Crystal record: B3N2P (P3m1)

The starting structure is that of BN (F-43m), with 1/3 of the N replaced by P in one ordered arrangement.

The geometry is from PBEsol (VASP, 520 eV cutoff) under symmetry constraints. Values from the machine-learned potential PET-OMat-S follow a separate relaxation.

Computing times, on virtual CPUs of a shared server
Method | k-points | One run
PBEsol (VASP) | 16×16×6 | 51 s on 1 CPU
r2SCAN (VASP) | 16×16×6 | 2.6 min on 1 CPU
PET-OMat-S | n/a | under 1 s on 1 CPU
One run is the wall time to compute the 6-atom cell from scratch, at fixed geometry with those k-points, plus any analysis of its bands, orbitals and charges, which differs between methods.

The density of states is a broadened average over interpolated bands, and can be 20% or more from the value at the Fermi level itself. The formation energy's elemental references include orthorhombic P. The hardness isn't simulated, but is estimated as 0.151 times the shear modulus, by Teter's empirical rule. In tests on known covalent crystals, that was typically within 20% of the measured hardness, and at times 50% off. It leaves out the hardening of real samples by alloying, dopants and other defects.

The crystal is trigonal (P3m1). Its primitive cell in extended XYZ format, in Å:
6
Lattice="2.7631 0 0 -1.3815 2.3929 0 0 0 6.9359" pbc="T T T"
B 0 0 6.696
B 1.382 0.798 4.642
B 0 1.595 2.59
N 1.382 0.798 6.202
N 0 1.595 4.148
P 0 0 1.732

Property | PBEsol | PET-OMat-S
Formation energy (eV/atom) | −0.580 | −0.518
Volume per atom (Å³) | 7.64 | 7.73
Bulk modulus (GPa) | 253 | 249
Vickers hardness estimate (GPa) | 28.6 | 29.3
Density of states at E_F (states/eV per atom) | 0.06 | n/a
Shear modulus (GPa) | 189 | 194
Debye temperature from elasticity (K) | 1262 | 1279
Highest phonon at Γ (cm⁻¹) | 1051 | 1031

It has no band gap in PBEsol, and the states at the Fermi level are mainly B p and P p.

At 0 K, PBEsol finds no imaginary vibration at the zone centre.